Computed properties of YPdAlSi2 (I-4m2)

This crystal was modelled from CaPdAlSi2 (I-4m2) by replacing Ca by Y.

Method
We optimised the atoms and lattice with plane-wave r2SCAN in our DFT code, keeping the symmetry. For comparison we relaxed it with PBEsol (our DFT code).

Computing times, on virtual CPUs of a shared Intel Xeon server
Method | k-points | One run
r2SCAN (our DFT code) | 10×10×10 | 1.8 min on 1 CPU
PBEsol (our DFT code) | 10×10×10 | 62 s on 1 CPU
r2SCAN+rVV10 (VASP) | 10×10×10 | not given
HSE06 (our DFT code) | 8×8×8 | 1.8 min on 4 CPUs
One run is the wall time to compute the 5-atom cell from scratch, at fixed geometry with those k-points, plus any analysis of its bands, orbitals and charges, which differs between methods.

The plasma energy is the unscreened one, from the bands' slopes on the Fermi surface, which was sampled on a fine grid of its own, and not on the k-mesh. It is not the plasmon's energy, which is shifted by transitions between bands. Among metals that have been measured, Drude fits to optical data mostly come within 10% of such values for simple and noble metals. They are up to about 40% lower for transition metals and their compounds, and lower still for strongly correlated ones. The mean over directions is a root mean square. The resistivity is only the part that phonons cause in a perfect, ordered crystal, by the Boltzmann equation with harmonic phonons and no thermal expansion. In tests, half of 74 compounds measured 1.1 to 2 times r2SCAN's value, or 1.2 to 2.1 times PBEsol's, in part from their defects. A quarter measured more, carbides often several times as much, and a few about a third less than was computed. The mean over directions is the inverse of the mean conductivity, and is near a polycrystal's value.

Structure
data_YPdAlSi2
_symmetry_space_group_name_H-M 'I-4m2'
_symmetry_Int_Tables_number 119
_cell_length_a 4.002
_cell_length_b 4.002
_cell_length_c 10.603
_cell_angle_alpha 90
_cell_angle_beta 90
_cell_angle_gamma 90
loop_
_atom_site_label
_atom_site_fract_x
_atom_site_fract_y
_atom_site_fract_z
Al1 0 0.5 0.25
Si1 0 0 0.3912
Y1 0 0 0
Pd1 0.5 0 0.25

Stability
At 0 K, r2SCAN finds no imaginary vibration in a supercell of 320 atoms, though the machine-learned potential SevenNet-0 finds it unstable, with imaginary vibration at the zone centre (down to 60i cm⁻¹).

Properties
Property | r2SCAN | PBEsol
Formation energy (eV/atom) | −0.760 | −0.789
Volume per atom (Å³) | 16.98 | 16.67
Resistivity from phonons at 300 K (mean over directions), in μΩ cm | 43.7 | 33.6
Drude plasma energy (mean over directions), in eV | 3.11 | 3.40

It has no band gap in r2SCAN. It has none in HSE06 either.